Monoclinic Sc4Ga3PN8 from first principles

This crystal was derived from In4Ga3BN8 (Pm; itself made from GaN by substitution) by replacing In by Sc, then replacing B by P.

Method
VASP relaxed the cell in PBE, with PBE PAW potentials (N, P, Sc_sv, Ga_d), a 520 eV cutoff, Gaussian smearing of 0.1 eV. A copy was also relaxed with the machine-learned potential PET-OMAD-S.

Computing times, on virtual CPUs of a shared server
Method | k-points | One run
PBE (VASP) | 5×9×3 | 2.2 min on 6 CPUs
r2SCAN (VASP) | 5×9×3 | 2.1 min on 12 CPUs
PET-OMAD-S | n/a | under 1 s on 1 CPU
One run is the wall time to compute the 16-atom cell from scratch, at fixed geometry with those k-points, plus any analysis of its bands, orbitals and charges, which differs between methods.

A machine-learned potential finds that this structure, once disturbed, distorts and gains at least 64 meV per atom. The density of states is a broadened average over interpolated bands, and can be 20% or more from the value at the Fermi level itself. The formation energy's elemental references include orthorhombic P.

Properties
Property | PBE | PET-OMAD-S
Formation energy (eV/atom) | −0.888 | −1.057
Volume per atom (Å³) | 12.76 | 12.33
Bulk modulus (GPa) | n/a | 148
Density of states within 0.4 eV of E_F (states/eV per atom) | 0.17 | n/a

It has no band gap in PBE, and the states at the Fermi level are mainly Sc d.

Stability
At 0 K, PET-OMAD-S finds it unstable, with imaginary vibration in a supercell of 32 atoms (down to 509i cm⁻¹).

Structure
Monoclinic, Pm (No. 6), with a = 5.907 Å, b = 3.393 Å, c = 10.187 Å, β = 90.6°
P 1a (0.338, 0, 0.4938)
N 1b (0.223, 1/2, 0.5200), 1a (0.336, 0, 0.8099), 1b (0.154, 1/2, 0.0672), 1a (0.363, 0, 0.3250), 1a (0.605, 0, 0.5561), 1b (0.816, 1/2, 0.7985), 1a (0.684, 0, 0.0608), 1b (0.819, 1/2, 0.3161)
Ga 1a (0.651, 0, 0.7536), 1a (0.680, 0, 0.2546), 1b (0.837, 1/2, 0.0013)
Sc 1b (0.169, 1/2, 0.7388), 1b (0.165, 1/2, 0.2753), 1a (0.334, 0, 0.0098), 1b (0.824, 1/2, 0.5192)